Relaxed structures: TiAl3

Biaxial strain was applied to TiAl3 in the (001) plane. Positive strain is tensile. The atoms and the rest of the lattice relaxed, so that the only stress is the imposed one.

TiAl3 (I4/mmm), -3% biaxial strain in the (001) plane, relaxed in PBEsol (GPAW):
{"group": "I4/mmm", "cell": {"a": 3.706, "c": 8.661}, "sites": [["Al", "2b", 0, 0, 0.5], ["Al", "4d", 0, 0.5, 0.25], ["Ti", "2a", 0, 0, 0]]}

TiAl3 (I4/mmm), -1.5% biaxial strain in the (001) plane, relaxed in PBEsol (GPAW):
{"group": "I4/mmm", "cell": {"a": 3.763, "c": 8.607}, "sites": [["Al", "2b", 0, 0, 0.5], ["Al", "4d", 0, 0.5, 0.25], ["Ti", "2a", 0, 0, 0]]}

TiAl3 (I4/mmm), +3% biaxial strain in the (001) plane, relaxed in PBEsol (GPAW):
{"group": "I4/mmm", "cell": {"a": 3.935, "c": 8.442}, "sites": [["Al", "2b", 0, 0, 0.5], ["Al", "4d", 0, 0.5, 0.25], ["Ti", "2a", 0, 0, 0]]}

TiAl3 (I4/mmm), +3% biaxial strain in the (001) plane, other dimensions held, relaxed in PBEsol (GPAW):
{"group": "I4/mmm", "cell": {"a": 3.935, "c": 8.552}, "sites": [["Al", "2b", 0, 0, 0.5], ["Al", "4d", 0, 0.5, 0.25], ["Ti", "2a", 0, 0, 0]]}
